Trigonal LaYCO from first principles

LaYCO was derived from LaLuCO (R3m; itself made from LuN by substitution) by replacing Lu by Y.

How was it computed?
Structure relaxed by PBEsol in the program VASP. Also run on that structure: r2SCAN (VASP). Relaxed separately: the machine-learned potential MACE-MPA-0.

Computing times, on virtual CPUs of a shared server
Method | k-points | One run
PBEsol (VASP) | 12×12×12 | 2.3 min on 1 CPU
r2SCAN (VASP) | 12×12×12 | 8.3 min on 1 CPU
MACE-MPA-0 | n/a | under 1 s on 1 CPU
One run is the wall time to compute the 4-atom cell from scratch, at fixed geometry with those k-points, plus any analysis of its bands, orbitals and charges, which differs between methods.

The formation energy's elemental references include diamond-cubic C.

Where are the atoms?
{"space_group": "R3m (No. 160, hexagonal axes)", "abc_angstrom": [3.608, 3.608, 17.77], "angles": [90, 90, 120], "sites": [["C", "3a", 0, 0, 0.2462], ["O", "3a", 0, 0, 0.7598], ["La", "3a", 0, 0, 0.9949], ["Y", "3a", 0, 0, 0.4991]]}

La has 3 C at 2.54 and 3 O at 2.72 Å; Y has 3 C at 2.53 and 3 O at 2.45 Å.

What is known of its stability?
At 0 K, MACE-MPA-0 finds no imaginary vibration in a supercell of 32 atoms.

What does the calculation predict?
Property | Method and value
Band gap (eV) | PBEsol gives 0.00, r2SCAN gives 0.20
Formation energy (eV/atom) | PBEsol gives −1.616, MACE-MPA-0 gives −1.686
Volume per atom (Å³) | PBEsol gives 16.69, MACE-MPA-0 gives 17.15
Bulk modulus (GPa) | MACE-MPA-0 gives 130

It has no band gap in PBEsol.